Relaxed structures: TiMo3CN

Films of TiMo3CN with (100) faces were cut to different thicknesses. Each has the bulk's composition, and bare surfaces. Indices refer to the conventional cell of the ordered crystal (Imm2). On the tetragonal axes of the simpler crystal in which Ti and Mo aren't told apart, (100) is of the type {100}. The in-plane lattice was held at the bulk's, and all atoms relaxed.

The (100) surface of TiMo3CN (Imm2), 4.3 Å film, relaxed in PBE (VASP):
12
Lattice="4.2798 0 0 0 8.0679 0 0 0 15.1279" pbc="T T F"
C 2.14 0.091 6.219
N 0 5.938 6.446
Mo 0 0.014 6.58
Ti 2.14 2.156 6.612
Mo 2.14 6.054 6.627
Mo 0 3.9 6.774
Mo 2.14 7.934 8.354
Mo 0 2.02 8.5
Mo 2.14 4.048 8.548
Ti 0 6.19 8.516
N 2.14 1.904 8.682
C 0 4.125 8.909

The (100) surface of TiMo3CN (Imm2), 6.4 Å film, relaxed in PBE (VASP):
18
Lattice="4.2798 0 0 0 8.0679 0 0 0 17.2557" pbc="T T F"
C 2.14 0.057 6.363
N 0 5.98 6.361
Ti 2.14 2.117 6.632
Mo 0 3.989 6.645
Mo 2.14 6.051 6.582
Mo 0 8.036 6.581
Mo 0 1.799 8.628
N 2.14 2.036 8.628
C 0 3.97 8.628
Mo 2.14 4.26 8.628
Ti 0 6.139 8.628
Mo 2.14 8 8.628
Ti 2.14 2.117 10.624
Mo 0 3.989 10.61
Mo 2.14 6.051 10.674
Mo 0 8.036 10.675
C 2.14 0.057 10.893
N 0 5.98 10.895

The (100) surface of TiMo3CN (Imm2), 8.5 Å film, relaxed in PBE (VASP):
24
Lattice="4.2798 0 0 0 8.0679 0 0 0 19.3836" pbc="T T F"
C 2.14 0.05 6.356
N 0 5.98 6.364
Ti 2.14 2.106 6.627
Mo 0 4.01 6.641
Mo 2.14 6.035 6.624
Mo 0 8.037 6.614
Mo 0 1.853 8.641
N 2.14 2.034 8.628
C 0 3.987 8.64
Mo 2.14 4.207 8.596
Mo 2.14 8.008 8.619
Ti 0 6.135 8.655
Ti 2.14 2.101 10.728
Mo 2.14 5.887 10.743
C 2.14 8.021 10.743
Mo 0 0.173 10.788
Mo 0 3.974 10.765
N 0 6.068 10.756
Mo 2.14 8.044 12.743
Mo 0 2.001 12.76
Mo 2.14 4.003 12.77
Ti 0 6.14 12.757
N 2.14 1.946 13.02
C 0 4.084 13.028
